Relaxed structures: Cu2ZnGaTe4

The Cu and Ga atoms of Cu2ZnGaTe4 were arranged in different patterns on the sites that they share. All patterns used one cell of 16 atoms with 6 of these sites, and the atoms and the lattice relaxed.

Cu2ZnGaTe4 (Fmm2), relaxed in r2SCAN:
{"group": "Fmm2", "cell": {"a": 8.437, "b": 8.441, "c": 12.113}, "sites": [["Cu", "8b", 0.25, 0.25, 0.25], ["Ga", "4a", 0, 0, 0.5001], ["Te", "8c", 0, 0.2499, 0.1308], ["Te", "8d", 0.2499, 0, 0.8692], ["Zn", "4a", 0, 0, 0]]}

Cu2ZnGaTe4 (Fmm2), relaxed in PBEsol:
{"group": "Fmm2", "cell": {"a": 8.378, "b": 8.382, "c": 11.987}, "sites": [["Cu", "8b", 0.25, 0.25, 0.25], ["Ga", "4a", 0, 0, 0.5001], ["Te", "8c", 0, 0.2489, 0.132], ["Te", "8d", 0.249, 0, 0.868], ["Zn", "4a", 0, 0, 0]]}

Cu2ZnGaTe4 (C2), relaxed in r2SCAN:
{"group": "C2", "cell": {"a": 8.467, "b": 12.008, "c": 5.992, "beta": 134.94}, "sites": [["Cu", "2a", 0, 0.5, 0], ["Cu", "2b", 0, 0.25, 0.5], ["Ga", "2b", 0, 0.7498, 0.5], ["Te", "4c", 0.2377, 0.3757, 0.4878], ["Te", "4c", 0.2497, 0.1245, 0.9873], ["Zn", "2a", 0, 0.9998, 0]]}

Cu2ZnGaTe4 (C2), relaxed in PBEsol:
{"group": "C2", "cell": {"a": 8.395, "b": 11.919, "c": 5.942, "beta": 134.94}, "sites": [["Cu", "2a", 0, 0.5, 0], ["Cu", "2b", 0, 0.25, 0.5], ["Ga", "2b", 0, 0.7502, 0.5], ["Te", "4c", 0.2353, 0.3759, 0.984], ["Te", "4c", 0.2489, 0.1239, 0.5136], ["Zn", "2a", 0, 0.0002, 0]]}

Cu2ZnGaTe4 (Aem2), relaxed in PBEsol:
{"group": "Aem2", "cell": {"a": 8.44, "b": 8.372, "c": 11.928}, "sites": [["Cu", "4b", 0.5, 0, 0.4943], ["Cu", "4c", 0.2519, 0.25, 0.2502], ["Ga", "4a", 0, 0, 0.0082], ["Te", "4c", 0.004, 0.25, 0.3697], ["Te", "4c", 0.4902, 0.25, 0.3765], ["Te", "8d", 0.2623, 0.0069, 0.1253], ["Zn", "4c", 0.2612, 0.25, 0.7504]]}

Cu2ZnGaTe4 (Ama2), relaxed in PBEsol:
{"group": "Ama2", "cell": {"a": 8.378, "b": 8.449, "c": 11.9}, "sites": [["Cu", "4a", 0, 0, 0.0047], ["Cu", "4b", 0.25, 0.2435, 0.2506], ["Ga", "4a", 0, 0, 0.4929], ["Te", "4b", 0.25, 0.0096, 0.1212], ["Te", "4b", 0.25, 0.4956, 0.1318], ["Te", "8c", 0.0062, 0.2611, 0.3745], ["Zn", "4b", 0.25, 0.2655, 0.7498]]}
